Relaxed structures: Mo4S5SeTe2

The amount of Bi in Mo4S5SeTe2 was varied, by putting it in place of one Mo atom (site 3 of 4) in cells of 36 and 12 atoms. In each cell the atoms and the lattice relaxed.

Mo4S5SeTe2 (P3m1), relaxed in PBE+D3(BJ) (GPAW):
{"group": "P3m1", "cell": {"a": 3.247, "c": 25.067}, "sites": [["Mo", "1a", 0, 0, 0.3783], ["Mo", "1a", 0, 0, 0.8852], ["Mo", "1b", "1/3", "2/3", 0.1186], ["Mo", "1b", "1/3", "2/3", 0.6155], ["S", "1a", 0, 0, 0.0588], ["S", "1a", 0, 0, 0.5549], ["S", "1b", "1/3", "2/3", 0.3171], ["S", "1b", "1/3", "2/3", 0.4394], ["S", "1b", "1/3", "2/3", 0.9451], ["Se", "1a", 0, 0, 0.6832], ["Te", "1a", 0, 0, 0.196], ["Te", "1b", "1/3", "2/3", 0.8079]]}

Bi substituting for Mo (site 3 of 4) in Mo4S5SeTe2 (P3m1), 25% Bi, spin-polarized, relaxed in PBE+D3(BJ) (GPAW):
12
Lattice="1.683 0 2.915 -3.3659 0 0 0 -25.2683 0" pbc="T T T"
Mo 0 -22.381 0
Se 0 -17.378 0
S 0 -14.239 0
Bi 0 -9.538 0
Te 0 -4.747 0
S 0 -1.405 0
S -1.683 -23.833 0.972
Te -1.683 -20.489 0.972
Mo -1.683 -15.723 0.972
S -1.683 -11.407 0.972
S -1.683 -7.634 0.972
Mo -1.683 -2.836 0.972
